Crystal record: Mg2DyIn3 (Cmmm)

Mg2DyIn3 was derived from Mg2YIn3 (Cmmm) by replacing Y by Dy.

Method
We optimised the atoms and lattice with plane-wave PBEsol in VASP, keeping the symmetry. For comparison we relaxed it with the machine-learned potential MACE-MPA-0.

Computing times, on virtual CPUs of a shared Intel Xeon server
Method | k-points | One run
PBEsol (VASP) | 9×9×9 | 15 min on 16 CPUs
MACE-MPA-0 | n/a | under 1 s on 1 CPU
One run is the wall time to compute the 6-atom cell from scratch, at fixed geometry with those k-points, plus any analysis of its bands, orbitals and charges, which differs between methods.

PBEsol: Without U the 4f levels lie too near the Fermi level. The density of states is a broadened average over interpolated bands, and can be 20% or more from the value at the Fermi level itself. The spins were started parallel, and another order may lie lower.

Properties
Formation energy (eV/atom): PBEsol gives −0.339, MACE-MPA-0 gives −0.284
Spin moment per atom (μB): PBEsol gives 0.78
Volume per atom (Å³): PBEsol gives 23.17, MACE-MPA-0 gives 24.07
Bulk modulus (GPa): MACE-MPA-0 gives 49
Density of states at E_F (states/eV per atom): PBEsol gives 1.43

It has no band gap in PBEsol, and the states at the Fermi level are mainly Dy f.

Stability
At 0 K, MACE-MPA-0 finds no imaginary vibration in a supercell of 12 atoms.

Structure
The crystal is orthorhombic (Cmmm). Its primitive cell in extended XYZ format, in Å:
6
Lattice="2.2736 -6.9154 0 2.2736 6.9154 0 0 0 4.4213" pbc="T T T"
Mg 2.274 -2.385 0
Mg 2.274 2.385 0
Dy 0 0 0
In 2.274 0 2.211
In 2.274 -4.574 2.211
In 2.274 4.574 2.211